Relaxed structures from a DFT study of Ta on In's site in InSb (F-43m)

They can include metastable forms and reference structures, such as a clean host or a free molecule. Learned potentials proposed many of the starting structures, and made any amorphous part.

A periodic cell (In26Sb27Ta, charge -1, net moment 3 μB), relaxed in DD-RSH-CAM:
54
Lattice="9.7811 0 -9.7811 0 9.7811 -9.7811 9.7811 9.7811 0" pbc="T T T"
In 13.036 13.025 -19.54
In 16.324 16.31 -19.535
Sb 18.023 18.004 -18.039
Sb 11.4 11.355 -17.934
Sb 14.665 14.671 -17.931
In 13.061 9.782 -16.28
In 9.798 13.03 -16.3
In 16.299 13.052 -16.298
In 13.056 16.301 -16.289
In 19.536 16.325 -16.331
In 16.34 19.537 -16.345
Sb 11.411 8.139 -14.678
Sb 8.146 11.404 -14.679
Sb 14.674 11.425 -14.669
Sb 11.418 14.67 -14.677
Sb 17.93 14.683 -14.672
Sb 14.668 17.968 -14.676
In 16.285 16.309 -13.056
In 13.042 6.522 -13.03
In 9.785 9.778 -13.047
In 16.294 9.787 -13.049
In 6.519 13.032 -13.038
In 19.535 13.034 -13.035
In 13.048 13.05 -13.041
In 9.811 16.308 -13.022
In 12.998 19.539 -13.008
Sb 11.411 4.875 -11.41
Sb 8.148 8.145 -11.414
Sb 14.684 8.143 -11.405
Sb 17.96 11.341 -11.389
Sb 4.879 11.403 -11.412
Sb 11.414 11.41 -11.413
Sb 8.145 14.674 -11.418
Sb 14.673 14.681 -11.408
Sb 11.307 18.003 -11.324
Ta 9.793 0.073 -9.773
In 9.783 6.512 -9.778
In 6.515 9.777 -9.777
In 13.049 9.778 -9.78
In 9.781 13.05 -9.781
In 16.311 13.028 -9.807
In 13.011 16.325 -9.806
Sb 8.15 4.875 -8.15
Sb 4.883 8.139 -8.151
Sb 14.68 11.413 -8.152
Sb 11.413 8.146 -8.146
Sb 8.148 11.411 -8.148
Sb 11.414 14.677 -8.147
In 6.53 6.524 -6.52
In 9.778 9.78 -6.511
In 13.041 13.039 -6.521
Sb 4.891 4.89 -4.889
Sb 8.155 8.142 -4.876
Sb 11.408 11.415 -4.882
